Relaxed structures: K2PtC2

Biaxial strain was applied to K2PtC2 in the (11-20) plane. Positive strain is tensile. Indices refer to the conventional cell of the ordered crystal (P-3m1). The atoms and the rest of the lattice relaxed, so that the only stress is the imposed one.

K2PtC2 (P-3m1), relaxed in PBEsol (GPAW):
{"group": "P-3m1", "cell": {"a": 5.081, "c": 5.182}, "sites": [["C", "2c", 0, 0, 0.123], ["K", "2d", "1/3", "2/3", 0.7757], ["Pt", "1b", 0, 0, 0.5]]}

K2PtC2 (P-3m1), relaxed in optB88-vdW (VASP):
{"group": "P-3m1", "cell": {"a": 5.105, "c": 5.23}, "sites": [["C", "2c", 0, 0, 0.1214], ["K", "2d", "1/3", "2/3", 0.7792], ["Pt", "1b", 0, 0, 0.5]]}

K2PtC2 (P-3m1), +1.5% biaxial strain in the (11-20) plane, relaxed in PBEsol (GPAW):
{"group": "C2/m", "cell": {"a": 8.933, "b": 5.026, "c": 5.26, "beta": 90.0}, "sites": [["C", "4i", 0.0004, 0, 0.8782], ["K", "4i", 0.168, 0.5, 0.2274], ["Pt", "2c", 0, 0, 0.5]]}

K2PtC2 (P-3m1), +3% biaxial strain in the (11-20) plane, relaxed in PBEsol (GPAW):
{"group": "C2/m", "cell": {"a": 9.065, "b": 4.973, "c": 5.338, "beta": 90.0}, "sites": [["C", "4i", 0.0007, 0, 0.8794], ["K", "4i", 0.1691, 0.5, 0.2301], ["Pt", "2c", 0, 0, 0.5]]}

K2PtC2 (P-3m1), +4.5% biaxial strain in the (11-20) plane, relaxed in PBEsol (GPAW):
{"group": "C2/m", "cell": {"a": 9.197, "b": 4.921, "c": 5.415, "beta": 90.0}, "sites": [["C", "4i", 0.001, 0, 0.8808], ["K", "4i", 0.17, 0.5, 0.2326], ["Pt", "2c", 0, 0, 0.5]]}

K2PtC2 (P-3m1), +4.5% biaxial strain in the (11-20) plane, relaxed in optB88-vdW (VASP):
{"group": "C2/m", "cell": {"a": 9.24, "b": 4.936, "c": 5.465, "beta": 90.0}, "sites": [["C", "4i", 0.0011, 0, 0.8825], ["K", "4i", 0.171, 0.5, 0.2292], ["Pt", "2c", 0, 0, 0.5]]}

K2PtC2 (P-3m1), +4.5% biaxial strain in the (11-20) plane, relaxed in r2SCAN (VASP):
{"group": "C2/m", "cell": {"a": 9.298, "b": 4.978, "c": 5.432, "beta": 90.0}, "sites": [["C", "4i", 0.001, 0, 0.8819], ["K", "4i", 0.1701, 0.5, 0.2303], ["Pt", "2c", 0, 0, 0.5]]}

K2PtC2 (P-3m1), +4.5% biaxial strain in the (11-20) plane, other dimensions held, relaxed in PBEsol (GPAW):
{"group": "C2/m", "cell": {"a": 9.197, "b": 5.081, "c": 5.415, "beta": 90.0}, "sites": [["C", "4i", 0.0005, 0, 0.8806], ["K", "4i", 0.1679, 0.5, 0.2348], ["Pt", "2c", 0, 0, 0.5]]}
